In6AsSb5 (Pm)

In6AsSb5 was built from In6PSb5 (Pm; itself made from InSb by substitution) by replacing P by As.

How was it computed?
We optimised the atoms and lattice with plane-wave PBEsol in VASP, keeping the symmetry.

Computing times, on virtual CPUs of a shared server
Method | k-points | One run
PBEsol (VASP) | 4×7×3 | 3.2 min on 4 CPUs
One run is the wall time to compute the 12-atom cell from scratch, at fixed geometry with those k-points, plus any analysis of its bands, orbitals and charges, which differs between methods.

What does the calculation predict?
Method | Formation energy (eV/atom) | Volume per atom (Å³)
PBEsol | −0.086 | 33.53

It has no band gap in PBEsol.

Where are the atoms?
The crystal is monoclinic, Pm (No. 6), with a = 7.896 Å, b = 4.564 Å, c = 11.165 Å, β = 90.1°. Its sites are As 1b (0.165, 1/2, 0.0821); In 1a (0.012, 0, 0.0082), 1b (0.487, 1/2, 0.0044), 1a (0.332, 0, 0.6621), 1b (0.167, 1/2, 0.3200), 1b (0.835, 1/2, 0.6707), 1a (0.667, 0, 0.3345); Sb 1b (0.497, 1/2, 0.7508), 1a (0.003, 0, 0.7557), 1b (0.837, 1/2, 0.4177), 1a (0.667, 0, 0.0833), 1a (0.330, 0, 0.4103).